Relaxed structures: Ge2Si9C

In Ge2Si9C, one Si atom in 36 (site 3 of 5) was replaced by P or Ga. All runs used one cell of 48 atoms, in which the atoms and the lattice relaxed.

Ge2Si9C (Cm), relaxed in r2SCAN:
{"group": "Cm", "cell": {"a": 6.487, "b": 11.254, "c": 6.489, "beta": 109.07}, "sites": [["C", "2a", 0.1317, 0, 0.3667], ["Ge", "2a", 0.237, 0, 0.7055], ["Ge", "2a", 0.2895, 0.5, 0.2637], ["Si", "2a", 0.1269, 0.5, 0.8709], ["Si", "4b", 0.1222, 0.3276, 0.3768], ["Si", "4b", 0.1244, 0.1615, 0.8784], ["Si", "4b", 0.2352, 0.1423, 0.2614], ["Si", "4b", 0.2506, 0.3302, 0.755]]}

Ge2Si9C (Cm), relaxed in PBEsol:
{"group": "Cm", "cell": {"a": 6.469, "b": 11.238, "c": 6.473, "beta": 109.02}, "sites": [["C", "2a", 0.1312, 0, 0.3667], ["Ge", "2a", 0.2363, 0, 0.7035], ["Ge", "2a", 0.2906, 0.5, 0.2644], ["Si", "2a", 0.1265, 0.5, 0.871], ["Si", "4b", 0.1221, 0.3272, 0.3762], ["Si", "4b", 0.125, 0.161, 0.879], ["Si", "4b", 0.2351, 0.1417, 0.2617], ["Si", "4b", 0.2506, 0.3299, 0.7553]]}

P substituting for Si (site 3 of 5) in Ge2Si9C (Cm), 1 in 36, relaxed in r2SCAN:
48
Lattice="-5.3577 5.6134 6.0832 -5.365 -5.6289 6.0909 7.5884 5.6219 6.1528" pbc="T T T"
Si 1.125 1.942 3.817
C -2.201 0.01 3.893
Si -3.098 -1.601 4.502
Ge -0.196 -0.001 4.484
Si -3.09 1.618 4.496
Si 0.157 4.027 4.499
Si -3.168 -1.85 6.833
P -3.181 1.804 6.84
Si 0.031 3.81 6.841
Si 0.008 -0.019 6.884
Si 3.28 1.812 6.873
Si -3.201 5.605 6.87
Si 3.258 5.603 6.918
Si -4.288 -3.733 7.593
Si -1.018 -1.928 7.614
Si -1.044 1.898 7.588
Si -4.249 3.687 7.589
Si 2.19 3.698 7.624
Ge -4.297 -0.045 7.882
Ge -1.044 5.624 7.911
Ge 5.43 5.621 7.955
Si -1.003 -1.95 9.931
Si -7.47 -1.932 9.906
C -4.308 0.005 9.949
Si -7.469 1.938 9.9
Si -1.02 1.935 9.916
Si -4.225 3.656 9.91
Si 2.233 3.675 9.942
C -1.085 5.615 9.979
Si 2.228 7.558 9.966
Ge -8.806 0.001 10.563
Ge -2.321 -0.009 10.604
Si -5.21 1.591 10.609
Si 1.247 1.598 10.626
Si -1.976 4.018 10.624
Ge 0.906 5.608 10.615
Si -1.977 7.214 10.616
Si 1.257 9.647 10.638
Si -5.284 1.796 12.954
Si 1.144 1.807 12.971
Si -2.074 3.805 12.966
Si 1.121 5.628 13.014
Si 1.174 9.406 12.978
Si -3.125 1.895 13.731
Si 0.086 3.707 13.738
Si 0.076 7.528 13.736
Ge -3.184 5.62 14.014
C -3.214 5.613 16.083

P substituting for Si (site 3 of 5) in Ge2Si9C (Cm), 1 in 36, relaxed in PBEsol:
48
Lattice="-5.3395 5.6049 6.0643 -5.3476 -5.6221 6.0729 7.5714 5.6143 6.1405" pbc="T T T"
Si 1.124 1.945 3.811
C -2.191 0.012 3.883
Si -3.086 -1.59 4.487
Ge -0.199 -0.001 4.464
Si -3.079 1.612 4.485
Si 0.162 4.031 4.483
Si -3.156 -1.851 6.811
P -3.17 1.791 6.818
Si 0.03 3.81 6.818
Si -3.185 5.595 6.849
Si 0.014 -0.022 6.864
Si 3.272 1.804 6.854
Si 3.256 5.591 6.902
Si -4.277 -3.731 7.57
Si -1.009 -1.932 7.593
Si -1.036 1.896 7.563
Si -4.23 3.674 7.565
Si 2.184 3.688 7.604
Ge -4.279 -0.049 7.866
Ge -1.036 5.619 7.901
Ge 5.42 5.612 7.952
Si -0.996 -1.953 9.91
Si -7.444 -1.932 9.882
C -4.287 0.005 9.917
Si -7.443 1.939 9.876
Si -1.013 1.937 9.891
Si -4.207 3.645 9.886
Si 2.233 3.665 9.921
Si 2.226 7.553 9.949
C -1.074 5.607 9.952
Ge -8.784 0.003 10.525
Ge -2.315 -0.01 10.569
Si -5.188 1.58 10.577
Si 1.249 1.589 10.595
Si -1.963 4.02 10.593
Ge 0.902 5.599 10.581
Si -1.964 7.196 10.585
Si 1.26 9.643 10.61
Si -5.257 1.786 12.916
Si 1.141 1.799 12.933
Si -2.062 3.805 12.929
Si 1.179 9.398 12.943
Si 1.127 5.62 12.98
Si -3.101 1.893 13.695
Si 0.094 3.7 13.703
Si 0.083 7.52 13.701
Ge -3.169 5.611 13.987
C -3.194 5.605 16.04

Ga substituting for Si (site 3 of 5) in Ge2Si9C (Cm), 1 in 36, relaxed in r2SCAN:
48
Lattice="-5.4025 5.6192 6.1374 -5.401 -5.6139 6.1339 7.5967 5.6174 6.1685" pbc="T T T"
Si 1.115 1.934 3.843
C -2.209 -0.008 3.856
Si -3.115 -1.596 4.527
Ge -0.222 0.005 4.538
Si -3.12 1.59 4.499
Si 0.121 4.008 4.558
Si -3.225 -1.779 6.887
Ga -3.214 1.829 6.851
Si 3.278 1.815 6.905
Si 0.041 3.796 6.911
Si -3.262 5.613 6.941
Si 3.246 5.629 6.944
Si 0.005 0.017 6.952
Si -4.292 -3.69 7.654
Si -1.064 -1.89 7.658
Si -1.045 1.915 7.678
Si -4.337 3.723 7.677
Si 2.207 3.72 7.664
Ge -4.343 0.022 7.978
Ge -1.084 5.61 7.962
Ge 5.423 5.618 7.959
Si -7.541 -1.942 9.95
Si -1.039 -1.932 9.981
Si -7.545 1.933 9.963
Si -1.025 1.935 9.989
Si -4.297 3.694 9.986
Si 2.213 3.684 9.987
C -1.122 5.617 10.044
Si 2.219 7.551 9.963
C -4.382 -0.007 10.05
Ge -8.867 -0.008 10.658
Ge -2.372 0.004 10.669
Si -5.281 1.603 10.679
Si 1.239 1.601 10.698
Si -2.021 4.014 10.684
Ge 0.886 5.624 10.675
Si -2.019 7.219 10.689
Si 1.235 9.624 10.686
Si -5.4 1.822 13.028
Si 1.146 1.819 13.049
Si -2.125 3.797 13.039
Si 1.122 9.423 13.041
Si 1.101 5.615 13.089
Si -3.234 1.911 13.781
Si 0.04 3.711 13.8
Si 0.039 7.524 13.808
Ge -3.219 5.613 14.102
C -3.269 5.617 16.185

Ga substituting for Si (site 3 of 5) in Ge2Si9C (Cm), 1 in 36, relaxed in PBEsol:
48
Lattice="-5.3861 5.609 6.1252 -5.3846 -5.6031 6.1211 7.575 5.6073 6.1574" pbc="T T T"
C -2.198 -0.009 3.846
Si 1.112 1.935 3.84
Si -3.104 -1.586 4.516
Ge -0.228 0.006 4.526
Si -3.108 1.579 4.484
Si 0.122 4.007 4.549
Ga -3.208 1.823 6.829
Si -3.217 -1.764 6.869
Si 0.01 0.019 6.938
Si 3.267 1.806 6.888
Si 0.042 3.793 6.896
Si -3.25 5.602 6.926
Si 3.24 5.621 6.93
Si -4.272 -3.676 7.638
Si -1.061 -1.886 7.643
Si 2.205 3.711 7.649
Si -1.044 1.915 7.664
Si -4.324 3.712 7.664
Ge -4.329 0.028 7.975
Ge -1.08 5.597 7.959
Ge 5.41 5.608 7.954
Si -7.518 -1.943 9.931
Si -7.524 1.933 9.945
Si 2.213 7.54 9.942
Si -1.035 -1.932 9.966
C -4.365 -0.006 10.033
Si -1.021 1.936 9.975
Si -4.285 3.684 9.974
Si 2.207 3.673 9.972
C -1.115 5.607 10.024
Ge -8.846 -0.009 10.632
Ge -2.371 0.005 10.645
Ge 0.878 5.614 10.648
Si -5.265 1.594 10.657
Si 1.238 1.59 10.677
Si -2.012 4.014 10.663
Si -2.01 7.199 10.667
Si 1.235 9.611 10.663
Si -5.392 1.815 12.998
Si 1.148 1.811 13.021
Si -2.119 3.794 13.01
Si 1.117 9.41 13.011
Si 1.103 5.605 13.06
Si -3.229 1.911 13.749
Si 0.043 3.701 13.77
Si 0.041 7.512 13.78
Ge -3.207 5.602 14.087
C -3.255 5.606 16.153
